Relaxed structures: SrZrO3

Biaxial strain was applied to SrZrO3 in the (001) plane. Positive strain is tensile. The atoms and the rest of the lattice relaxed, so that the only stress is the imposed one.

SrZrO3 (Imma), -0.8% biaxial strain in the (001) plane, relaxed in PBE (GPAW):
{"group": "Imma", "cell": {"a": 5.81, "b": 8.158, "c": 5.895}, "sites": [["O", "4e", 0, 0.25, 0.082], ["O", "8g", 0.25, 0.0444, 0.75], ["Sr", "4e", 0, 0.25, 0.5093], ["Zr", "4a", 0, 0, 0]]}

SrZrO3 (Imma), -1.6% biaxial strain in the (001) plane, relaxed in PBE (GPAW):
{"group": "Imma", "cell": {"a": 5.763, "b": 8.092, "c": 5.925}, "sites": [["O", "4e", 0, 0.25, 0.0842], ["O", "8g", 0.25, 0.0451, 0.75], ["Sr", "4e", 0, 0.25, 0.5083], ["Zr", "4a", 0, 0, 0]]}

SrZrO3 (Imma), -2.4% biaxial strain in the (001) plane, relaxed in PBE (GPAW):
{"group": "Imma", "cell": {"a": 5.716, "b": 8.027, "c": 5.955}, "sites": [["O", "4e", 0, 0.25, 0.0865], ["O", "8g", 0.25, 0.0458, 0.75], ["Sr", "4e", 0, 0.25, 0.5073], ["Zr", "4a", 0, 0, 0]]}

SrZrO3 (Imma), -2.4% biaxial strain in the (001) plane, other dimensions held, relaxed in PBE (GPAW):
{"group": "Imma", "cell": {"a": 5.716, "b": 8.027, "c": 5.865}, "sites": [["O", "4e", 0, 0.25, 0.087], ["O", "8g", 0.25, 0.0467, 0.75], ["Sr", "4e", 0, 0.25, 0.5085], ["Zr", "4a", 0, 0, 0]]}
